Relaxed structures: RbO2

The outermost plane of Rb on both faces of a (100) film of RbO2 was replaced by K, Cs or Ba. The film has 15 atoms in its cell. They relaxed, at the in-plane lattice that an earlier step gave it.

A (100) film of RbO2, about 10 Å thick, relaxed in PBEsol (VASP):
15
Lattice="6.8093 0 0 0 4.0719 0 0 0 21.1443" pbc="T T F"
O 0.658 2.036 6.539
O 6.151 2.036 6.539
Rb 3.405 2.036 6.667
Rb 0 0 8.542
O 2.723 0 8.468
O 4.087 0 8.468
O 0.671 2.036 10.572
Rb 3.405 2.036 10.572
O 6.138 2.036 10.572
Rb 0 0 12.602
O 2.723 0 12.676
O 4.087 0 12.676
Rb 3.405 2.036 14.478
O 0.658 2.036 14.606
O 6.151 2.036 14.606

A (100) film of RbO2, about 10 Å thick, with K for the outermost Rb, relaxed in PBEsol (VASP):
15
Lattice="6.8093 0 0 0 4.0719 0 0 0 21.0691" pbc="T T F"
O 0.657 2.036 6.525
O 6.152 2.036 6.525
K 3.405 2.036 6.812
O 2.719 0 8.404
O 4.09 0 8.404
Rb 0 0 8.513
O 0.672 2.036 10.535
Rb 3.405 2.036 10.535
O 6.137 2.036 10.535
Rb 0 0 12.556
O 2.719 0 12.666
O 4.09 0 12.666
K 3.405 2.036 14.258
O 0.657 2.036 14.544
O 6.152 2.036 14.544

A (100) film of RbO2, about 10 Å thick, with Cs for the outermost Rb, relaxed in PBEsol (VASP):
15
Lattice="6.8093 0 0 0 4.0719 0 0 0 21.0691" pbc="T T F"
Cs 3.405 2.036 6.396
O 0.659 2.036 6.518
O 6.151 2.036 6.518
O 2.727 0 8.435
O 4.082 0 8.435
Rb 0 0 8.508
O 0.671 2.036 10.535
Rb 3.405 2.036 10.535
O 6.138 2.036 10.535
Rb 0 0 12.561
O 2.727 0 12.634
O 4.082 0 12.634
O 0.659 2.036 14.551
O 6.151 2.036 14.551
Cs 3.405 2.036 14.673

A (100) film of RbO2, about 10 Å thick, with Ba for the outermost Rb, relaxed in PBEsol (VASP):
15
Lattice="6.8093 0 0 0 4.0719 0 0 0 21.0691" pbc="T T F"
O 0.673 2.036 6.47
O 6.137 2.036 6.47
Ba 3.405 2.036 6.898
O 2.671 0 8.244
O 4.138 0 8.244
Rb 0 0 8.49
O 0.675 2.036 10.535
Rb 3.405 2.036 10.535
O 6.134 2.036 10.535
Rb 0 0 12.58
O 2.671 0 12.825
O 4.138 0 12.825
Ba 3.405 2.036 14.171
O 0.673 2.036 14.599
O 6.137 2.036 14.599
